Relaxed structures: Cd5ZnSSe5

One point defect at a time was put into Cd5ZnSSe5: Zn-on-Se antisite (site 2 of 5); Cd vacancy (site 3 of 5). The perfect cell has 36 atoms. Its lattice was held, and the atoms relaxed.

Cd5ZnSSe5 (P3m1), relaxed in PBE (VASP):
{"group": "P3m1", "cell": {"a": 4.292, "c": 21.199}, "sites": [["Cd", "1a", 0, 0, 0.1576], ["Cd", "1a", 0, 0, 0.5017], ["Cd", "1a", 0, 0, 0.846], ["Cd", "1b", "1/3", "2/3", 0.3297], ["Cd", "1b", "1/3", "2/3", 0.6737], ["S", "1a", 0, 0, 0.9672], ["Se", "1a", 0, 0, 0.2839], ["Se", "1a", 0, 0, 0.628], ["Se", "1b", "1/3", "2/3", 0.1125], ["Se", "1b", "1/3", "2/3", 0.456], ["Se", "1b", "1/3", "2/3", 0.8], ["Zn", "1b", "1/3", "2/3", 0.9954]]}

A neutral Zn-on-Se antisite (site 2 of 5) in Cd5ZnSSe5 (P3m1), 36-atom cell, spin-polarized, relaxed in PBE (VASP):
{"group": "P31m", "cell": {"a": 7.434, "c": 21.199}, "sites": [["Cd", "1a", 0, 0, 0.3319], ["Cd", "1a", 0, 0, 0.676], ["Cd", "2b", "1/3", "2/3", 0.3324], ["Cd", "2b", "1/3", "2/3", 0.6723], ["Cd", "3c", 0, 0.3326, 0.503], ["Cd", "3c", 0, 0.3329, 0.1611], ["Cd", "3c", 0, 0.3378, 0.8445], ["S", "3c", 0, 0.3458, 0.9656], ["Se", "1a", 0, 0, 0.4573], ["Se", "1a", 0, 0, 0.8021], ["Se", "2b", "1/3", "2/3", 0.1122], ["Se", "2b", "1/3", "2/3", 0.4579], ["Se", "2b", "1/3", "2/3", 0.7981], ["Se", "3c", 0, 0.3313, 0.6286], ["Se", "3c", 0, 0.3333, 0.2866], ["Zn", "1a", 0, 0, 0.1027], ["Zn", "1a", 0, 0, 0.9857], ["Zn", "2b", "1/3", "2/3", 0.9926]]}

A neutral Cd vacancy (site 3 of 5) in Cd5ZnSSe5 (P3m1), 36-atom cell, spin-polarized, relaxed in PBE (VASP):
{"group": "P31m", "cell": {"a": 7.434, "c": 21.199}, "sites": [["Cd", "1a", 0, 0, 0.1589], ["Cd", "1a", 0, 0, 0.8452], ["Cd", "2b", "1/3", "2/3", 0.1608], ["Cd", "2b", "1/3", "2/3", 0.4965], ["Cd", "2b", "1/3", "2/3", 0.8442], ["Cd", "3c", 0, 0.6687, 0.3362], ["Cd", "3c", 0, 0.6793, 0.6695], ["S", "1a", 0, 0, 0.967], ["S", "2b", "1/3", "2/3", 0.9662], ["Se", "1a", 0, 0, 0.2849], ["Se", "1a", 0, 0, 0.6168], ["Se", "2b", "1/3", "2/3", 0.2873], ["Se", "2b", "1/3", "2/3", 0.626], ["Se", "3c", 0, 0.6655, 0.1134], ["Se", "3c", 0, 0.6676, 0.7975], ["Se", "3c", 0, 0.6919, 0.4605], ["Zn", "3c", 0, 0.6662, 0.9958]]}
